Relaxed structures: Rb2S

Films of Rb2S with (010) faces were cut to different thicknesses. Each has the bulk's composition, and bare surfaces. The in-plane lattice was held at the bulk's, and all atoms relaxed.

The (010) surface of Rb2S (Pnma), 5.0 Å film, relaxed in PBEsol (Quantum ESPRESSO):
12
Lattice="9.8564 0 0 0 8.2084 0 0 0 15.5237" pbc="T T F"
Rb 3.709 0.729 6.312
Rb 8.61 0.709 6.335
Rb 1.219 4.833 6.312
Rb 6.174 4.813 6.335
S 1.231 2.054 7.733
S 3.697 6.158 7.733
S 6.16 2.05 7.791
S 8.625 6.154 7.791
Rb 3.682 3.395 9.188
Rb 8.638 3.375 9.212
Rb 1.246 7.5 9.188
Rb 6.147 7.479 9.212

The (010) surface of Rb2S (Pnma), 7.6 Å film, relaxed in PBEsol (Quantum ESPRESSO):
18
Lattice="9.8564 0 0 0 8.2084 0 0 0 18.0475" pbc="T T F"
Rb 3.667 0.852 5.685
Rb 1.261 4.956 5.685
S 1.002 1.998 6.6
S 3.926 6.102 6.6
Rb 8.168 0.444 6.892
Rb 6.617 4.548 6.892
S 6.228 2.195 9.024
Rb 9.364 3.262 9.024
Rb 3.28 3.687 9.024
S 8.556 6.3 9.024
Rb 5.421 7.366 9.024
Rb 1.649 7.792 9.024
Rb 8.168 0.444 11.155
Rb 6.617 4.548 11.155
S 1.002 1.998 11.447
S 3.926 6.102 11.447
Rb 3.667 0.852 12.363
Rb 1.261 4.956 12.363

The (010) surface of Rb2S (Pnma), 10.1 Å film, relaxed in PBEsol (Quantum ESPRESSO):
24
Lattice="9.8564 0 0 0 8.2084 0 0 0 20.5712" pbc="T T F"
Rb 3.883 0.939 6.056
Rb 1.045 5.043 6.056
Rb 8.217 0.354 6.751
Rb 6.567 4.458 6.751
S 1.053 2.009 6.861
S 3.876 6.113 6.861
S 5.972 1.953 8.636
S 8.812 6.057 8.636
Rb 3.205 3.71 8.876
Rb 1.723 7.814 8.876
Rb 9.073 2.907 9.225
Rb 5.711 7.011 9.225
Rb 4.145 1.197 11.346
Rb 0.783 5.301 11.346
Rb 8.133 0.394 11.695
Rb 6.651 4.498 11.695
S 1.044 2.151 11.935
S 3.884 6.256 11.935
S 5.981 2.095 13.71
S 8.804 6.199 13.71
Rb 3.289 3.75 13.82
Rb 1.639 7.855 13.82
Rb 8.811 3.165 14.515
Rb 5.974 7.27 14.515
